Relaxed structures: Zn2CdTe3

One point defect at a time was put into Zn2CdTe3: Zn vacancy; Cd-on-Zn antisite; H interstitial. The perfect cell has 36 atoms. Its lattice was held, and the atoms relaxed.

A neutral Zn vacancy in Zn2CdTe3 (Cmc21), 36-atom cell, relaxed in r2SCAN:
35
Lattice="0.0012 7.6506 7.252 6.6262 -3.8242 7.252 6.6275 3.8264 -7.252" pbc="T T T"
Te 8.833 2.423 -4.567
Te 4.548 2.731 -4.374
Te 4.415 5.254 -1.116
Te 6.721 1.214 -0.95
Te 11.04 1.421 -0.94
Te 6.737 8.841 -0.943
Te 2.104 1.22 -0.776
Te 8.699 5.042 -0.776
Cd 4.448 2.692 0.003
Zn 6.489 6.344 0.025
Zn 8.803 2.52 0.064
Te 6.527 -1.211 2.686
Te 8.933 2.356 2.682
Te 13.038 2.58 2.683
Te 2.211 6.23 2.69
Te 6.514 6.438 2.691
Te 4.537 2.608 2.851
Te 11.155 6.437 2.862
Cd 2.109 1.29 3.627
Zn 6.723 1.275 3.629
Cd 8.808 5.002 3.637
Zn 6.615 8.934 3.633
Zn 4.421 5.131 3.656
Te 6.762 1.221 6.302
Te 4.416 5.231 6.318
Te 8.731 5.022 6.484
Zn 6.609 -1.232 7.316
Zn 8.937 2.461 7.277
Cd 4.45 2.555 7.277
Zn 2.2 6.339 7.273
Zn 6.601 6.397 7.275
Cd 11.086 6.389 7.33
Zn 6.649 1.198 10.892
Zn 4.421 5.145 10.916
Cd 8.877 5.11 10.881

A neutral Zn vacancy in Zn2CdTe3 (Cmc21), 36-atom cell, relaxed in PBEsol:
35
Lattice="0.0015 7.5818 7.1877 6.5668 -3.7896 7.1877 6.5683 3.7922 -7.1877" pbc="T T T"
Te 8.751 2.41 -4.525
Te 4.503 2.774 -4.314
Te 4.376 5.2 -1.158
Te 6.662 1.208 -0.939
Te 10.942 1.401 -0.93
Te 6.669 8.762 -0.932
Te 2.088 1.216 -0.774
Te 8.621 4.995 -0.772
Cd 4.409 2.673 -0.002
Zn 6.425 6.281 0.019
Zn 8.731 2.495 0.08
Te 6.477 -1.202 2.663
Te 8.907 2.309 2.683
Te 12.872 2.525 2.683
Te 2.19 6.18 2.664
Te 6.459 6.384 2.665
Te 4.496 2.584 2.816
Te 11.049 6.374 2.832
Cd 2.085 1.289 3.591
Zn 6.672 1.269 3.594
Cd 8.726 4.948 3.598
Zn 4.382 5.085 3.621
Zn 6.542 8.868 3.596
Te 6.698 1.208 6.249
Te 4.376 5.179 6.262
Te 8.663 4.976 6.423
Zn 8.863 2.433 7.206
Cd 4.406 2.53 7.21
Zn 2.179 6.285 7.207
Zn 6.545 6.337 7.208
Zn 6.547 -1.225 7.267
Cd 10.986 6.333 7.284
Zn 6.587 1.175 10.791
Zn 4.382 5.096 10.819
Cd 8.813 5.071 10.779

A neutral Cd-on-Zn antisite in Zn2CdTe3 (Cmc21), 36-atom cell, relaxed in r2SCAN:
36
Lattice="0.0012 7.6506 7.252 6.6262 -3.8242 7.252 6.6275 3.8264 -7.252" pbc="T T T"
Te 6.621 6.515 -4.636
Te 4.539 2.485 -4.454
Te 6.731 1.203 -0.959
Te 6.748 8.847 -0.952
Te 11.041 1.417 -0.947
Te 2.097 1.2 -0.779
Te 8.721 5.048 -0.784
Te 4.415 5.232 -0.802
Zn 8.816 2.524 -0.022
Cd 4.449 2.541 0.052
Zn 6.611 6.403 0.058
Te 8.727 2.476 2.616
Te 6.506 -1.197 2.678
Te 2.218 6.257 2.701
Te 6.53 6.427 2.7
Te 8.839 10.061 2.677
Te 4.515 2.619 2.873
Te 11.17 6.445 2.856
Cd 2.18 1.243 3.646
Zn 6.632 1.264 3.642
Zn 6.683 8.873 3.646
Cd 11.048 1.318 3.654
Zn 4.422 5.146 3.656
Cd 8.816 5.091 3.66
Te 6.749 1.223 6.29
Te 4.415 5.234 6.312
Te 8.713 5.032 6.481
Zn 6.605 -1.24 7.229
Cd 11.08 6.389 7.233
Zn 8.817 2.523 7.31
Cd 4.457 2.567 7.275
Zn 2.204 6.328 7.272
Zn 6.589 6.398 7.273
Zn 6.683 1.281 10.905
Zn 4.421 5.144 10.9
Cd 8.782 5.082 10.904

A neutral Cd-on-Zn antisite in Zn2CdTe3 (Cmc21), 36-atom cell, relaxed in PBEsol:
36
Lattice="0.0015 7.5818 7.1877 6.5668 -3.7896 7.1877 6.5683 3.7922 -7.1877" pbc="T T T"
Te 6.564 6.454 -4.593
Te 8.759 2.394 -4.533
Te 4.495 2.464 -4.417
Te 6.667 1.194 -0.948
Te 10.943 1.399 -0.938
Te 6.685 8.77 -0.942
Te 2.083 1.192 -0.774
Te 8.647 5.006 -0.78
Te 4.376 5.181 -0.796
Zn 8.739 2.502 -0.023
Cd 4.409 2.519 0.051
Zn 6.553 6.346 0.056
Te 8.651 2.458 2.595
Te 6.452 -1.189 2.656
Te 2.198 6.204 2.678
Te 6.474 6.369 2.677
Te 4.473 2.594 2.844
Te 11.066 6.386 2.828
Cd 2.162 1.233 3.614
Zn 6.574 1.252 3.611
Cd 10.949 1.306 3.621
Cd 8.738 5.046 3.627
Zn 4.382 5.098 3.623
Zn 6.623 8.797 3.615
Te 6.684 1.214 6.236
Te 4.376 5.183 6.257
Te 8.638 4.989 6.42
Zn 6.546 -1.23 7.165
Cd 4.416 2.543 7.211
Zn 8.737 2.502 7.244
Zn 2.185 6.273 7.209
Zn 6.531 6.34 7.21
Cd 10.98 6.331 7.169
Zn 6.62 1.27 10.809
Cd 8.705 5.036 10.808
Zn 4.381 5.096 10.803

A neutral H interstitial in Zn2CdTe3 (Cmc21), 36-atom cell, spin-polarized, relaxed in r2SCAN:
37
Lattice="0.0012 7.6506 7.252 6.6262 -3.8242 7.252 6.6275 3.8264 -7.252" pbc="T T T"
Te 6.554 6.421 -4.596
Te 4.537 2.596 -4.347
Te 4.407 5.77 -1.156
Te 6.775 1.111 -0.955
Te 11.042 1.379 -0.923
Te 6.763 8.869 -0.931
Te 2.062 1.11 -0.775
Te 8.7 4.985 -0.748
H 4.423 3.923 -0.505
Zn 8.814 2.459 0.019
Zn 6.65 6.428 0.051
Cd 4.457 2.232 0.173
Te 6.512 -1.267 2.708
Te 8.799 2.389 2.658
Te 2.23 6.187 2.689
Te 6.508 6.389 2.689
Te 8.844 10.001 2.699
Te 11.162 6.388 2.87
Te 4.531 2.519 2.965
Zn 11.046 1.333 3.532
Cd 2.15 1.175 3.682
Zn 6.681 1.182 3.689
Cd 8.805 5.035 3.682
Zn 4.427 5.073 3.659
Zn 6.661 8.847 3.655
Te 6.763 1.156 6.332
Te 4.418 5.171 6.32
Te 8.698 5.05 6.512
Zn 6.61 -1.307 7.272
Cd 4.451 2.502 7.284
Zn 8.774 2.542 7.308
Zn 2.223 6.276 7.297
Zn 6.572 6.346 7.305
Cd 11.083 6.37 7.317
Zn 6.671 1.219 10.916
Cd 8.815 5.025 10.909
Zn 4.422 5.082 10.93

A neutral H interstitial in Zn2CdTe3 (Cmc21), 36-atom cell, spin-polarized, relaxed in PBEsol (doubtful):
37
Lattice="0.0015 7.5818 7.1877 6.5668 -3.7896 7.1877 6.5683 3.7922 -7.1877" pbc="T T T"
Te 6.51 6.375 -4.547
Te 4.494 2.588 -4.281
Te 4.397 5.622 -1.071
Te 6.719 1.128 -0.933
Te 10.944 1.362 -0.914
Te 6.638 8.745 -0.916
Te 2.008 1.058 -0.776
Te 8.667 4.949 -0.763
H 4.203 3.816 -0.664
Zn 8.756 2.456 0.035
Zn 6.638 6.329 0.094
Cd 4.377 2.136 0.155
Te 6.456 -1.241 2.676
Te 8.74 2.393 2.652
Te 2.205 6.148 2.683
Te 6.472 6.349 2.696
Te 8.774 9.925 2.669
Te 11.07 6.346 2.838
Te 4.505 2.526 2.9
Zn 10.965 1.343 3.515
Cd 2.157 1.18 3.624
Zn 6.63 1.188 3.637
Zn 4.392 5.051 3.622
Zn 6.613 8.797 3.628
Cd 8.747 5.011 3.658
Te 6.716 1.147 6.263
Te 4.377 5.126 6.258
Te 8.642 5.005 6.458
Zn 6.541 -1.288 7.213
Cd 4.442 2.492 7.222
Zn 2.172 6.171 7.224
Zn 6.513 6.295 7.233
Zn 8.693 2.526 7.263
Cd 10.975 6.329 7.291
Zn 6.606 1.218 10.824
Zn 4.388 5.048 10.831
Cd 8.73 4.999 10.805
